Relaxed structures: TiMnRhGe

Films of TiMnRhGe with (110) faces were cut to different thicknesses. Each has the bulk's composition, and bare surfaces. The in-plane lattice was held at the bulk's, and all atoms relaxed.

The (110) surface of TiMnRhGe (F-43m), 6.3 Å film, spin-polarized, relaxed in PBEsol:
12
Lattice="5.9105 0 0 0 4.1794 0 0 0 17.1888" pbc="T T F"
Ge 0.003 2.09 6.375
Mn 4.505 0 6.467
Ti 2.891 2.09 6.484
Rh 1.446 0 6.603
Ge 2.951 0 8.594
Ti 5.907 0 8.594
Mn 1.541 2.09 8.594
Rh 4.418 2.09 8.594
Rh 1.446 0 10.586
Mn 4.505 0 10.722
Ti 2.891 2.09 10.705
Ge 0.003 2.09 10.814

The (110) surface of TiMnRhGe (F-43m), 8.4 Å film, spin-polarized, relaxed in PBEsol:
16
Lattice="5.9105 0 0 0 4.1794 0 0 0 19.2832" pbc="T T F"
Ge 5.904 2.09 6.361
Mn 4.515 0 6.493
Ti 2.877 2.09 6.485
Rh 1.421 0 6.593
Ti 0.022 0 8.635
Ge 2.954 0 8.589
Mn 1.512 2.09 8.554
Rh 4.438 2.09 8.572
Ti 2.978 2.09 10.648
Rh 1.482 0 10.711
Mn 4.467 0 10.729
Ge 5.909 2.09 10.694
Rh 4.377 2.09 12.69
Ti 5.832 0 12.798
Mn 1.56 2.09 12.791
Ge 2.948 0 12.922

The (110) surface of TiMnRhGe (F-43m), 10.5 Å film, spin-polarized, relaxed in PBEsol:
20
Lattice="5.9105 0 0 0 4.1794 0 0 0 21.3776" pbc="T T F"
Ge 5.906 2.09 6.37
Mn 4.513 0 6.472
Ti 2.874 2.09 6.492
Rh 1.425 0 6.597
Ti 0.011 0 8.621
Ge 2.96 0 8.589
Mn 1.508 2.09 8.577
Rh 4.429 2.09 8.571
Rh 1.491 0 10.689
Mn 4.437 0 10.689
Ti 2.977 2.09 10.689
Ge 5.902 2.09 10.689
Ti 0.011 0 12.756
Ge 2.96 0 12.789
Mn 1.508 2.09 12.801
Rh 4.429 2.09 12.807
Rh 1.425 0 14.78
Mn 4.513 0 14.905
Ti 2.874 2.09 14.886
Ge 5.906 2.09 15.008

The (110) surface of TiMnRhGe (F-43m), 12.6 Å film, spin-polarized, relaxed in PBEsol:
24
Lattice="5.9105 0 0 0 4.1794 0 0 0 23.472" pbc="T T F"
Ge 5.906 2.09 6.371
Mn 4.511 0 6.471
Ti 2.872 2.09 6.495
Rh 1.424 0 6.6
Ti 0.009 0 8.626
Ge 2.959 0 8.595
Mn 1.507 2.09 8.573
Rh 4.431 2.09 8.572
Rh 1.485 0 10.689
Mn 4.437 0 10.706
Ti 2.97 2.09 10.678
Ge 5.908 2.09 10.687
Ti 0.015 0 12.794
Ge 2.953 0 12.785
Mn 1.482 2.09 12.766
Rh 4.44 2.09 12.783
Ti 2.965 2.09 14.846
Rh 1.475 0 14.9
Mn 4.462 0 14.899
Ge 0.004 2.09 14.877
Rh 4.379 2.09 16.872
Ti 5.827 0 16.977
Mn 1.556 2.09 17.001
Ge 2.951 0 17.101
